YHf5N6 (C2/m)

The starting structure is a calculated one from the Alexandria database (agm006135401).

Our DFT code relaxed the cell in r2SCAN, with our DFT code's soft PAW datasets, plane waves to 500 eV, Gaussian smearing of 0.1 eV. That geometry also served for the hybrid HSE06 (our DFT code). A copy was also relaxed with PBEsol (our DFT code).

Computing times, on virtual CPUs of a shared AMD EPYC server
Method | k-points | One run
r2SCAN (our DFT code) | 7×7×6 | 2.2 min on 1 CPU
r2SCAN (VASP) | 7×7×6 | not given
PBEsol (our DFT code) | 7×7×6 | 67 s on 1 CPU
r2SCAN+SOC (our DFT code) | 7×7×6 | 3.6 min on 4 CPUs
HSE06 (our DFT code) | 7×7×6 | 4.6 min on 8 CPUs
HSEsol (our DFT code) | 7×7×6 | 3.1 min on 8 CPUs
One run is the wall time to compute the 12-atom cell from scratch, at fixed geometry with those k-points, plus any analysis of its bands, orbitals and charges, which differs between methods.

HSE06 tends to make a metal's bands too wide and its moments too large, so a GGA is often nearer to measurement. The density of states is a broadened average over interpolated bands, and can be 20% or more from the value at the Fermi level itself.

The crystal is monoclinic (C2/m). Its primitive cell in POSCAR format:
YHf5N6
1.0
2.8019 -4.8507 -0.006
2.8019 4.8507 -0.006
-1.8658 0 5.2943
N Y Hf
6 1 5
Direct
0.2589 0.2589 0.7454
0.7411 0.7411 0.2546
0.9136 0.5703 0.7411
0.0864 0.4297 0.2589
0.4297 0.0864 0.2589
0.5703 0.9136 0.7411
0 0 0
0.5 0.5 0.5
0.6667 0.3333 0
0.3333 0.6667 0
0.8346 0.1654 0.5
0.1654 0.8346 0.5

Property | Method and value
Formation energy (eV/atom) | r2SCAN gives −1.901, PBEsol gives −1.882
Volume per atom (Å³) | r2SCAN gives 11.98, PBEsol gives 11.78
Bulk modulus (GPa) | PBEsol gives 264
Density of states within 0.4 eV of E_F (states/eV per atom) | r2SCAN gives 0.27, HSE06 gives 0.23, PBEsol gives 0.27
Shear modulus (GPa) | PBEsol gives 168
Debye temperature from elasticity (K) | PBEsol gives 531

It has no band gap in r2SCAN, and the states at the Fermi level are mainly Hf d. It has none in HSE06 or HSEsol either.

At 0 K, PBEsol finds no imaginary vibration at the zone centre.